Relaxed structures: YN

Films of YN with (001) faces were cut to different thicknesses. Each has the bulk's composition, and bare surfaces. The in-plane lattice was held at the bulk's, and all atoms relaxed.

The (001) surface of YN (Fm-3m), 4.9 Å film, relaxed in PBE (VASP):
4
Lattice="3.4678 0 0 0 3.4678 0 0 0 15.4529" pbc="T T F"
N 0 0 6.625
Y 1.734 1.734 6.562
N 1.734 1.734 8.828
Y 0 0 8.891

The (001) surface of YN (Fm-3m), 7.4 Å film, relaxed in PBE (VASP):
6
Lattice="3.4678 0 0 0 3.4678 0 0 0 17.9058" pbc="T T F"
N 0 0 6.593
Y 1.734 1.734 6.566
Y 0 0 8.953
N 1.734 1.734 8.953
N 0 0 11.313
Y 1.734 1.734 11.339

The (001) surface of YN (Fm-3m), 9.8 Å film, relaxed in PBE (VASP):
8
Lattice="3.4678 0 0 0 3.4678 0 0 0 20.3587" pbc="T T F"
N 0 0 6.606
Y 1.734 1.734 6.565
Y 0 0 8.95
N 1.734 1.734 8.923
N 0 0 11.436
Y 1.734 1.734 11.409
Y 0 0 13.794
N 1.734 1.734 13.753

The (001) surface of YN (Fm-3m), 12.3 Å film, relaxed in PBE (VASP):
10
Lattice="3.4678 0 0 0 3.4678 0 0 0 22.8116" pbc="T T F"
N 0 0 6.605
Y 1.734 1.734 6.566
N 1.734 1.734 8.933
Y 0 0 8.951
N 0 0 11.406
Y 1.734 1.734 11.406
Y 0 0 13.86
N 1.734 1.734 13.879
N 0 0 16.207
Y 1.734 1.734 16.245
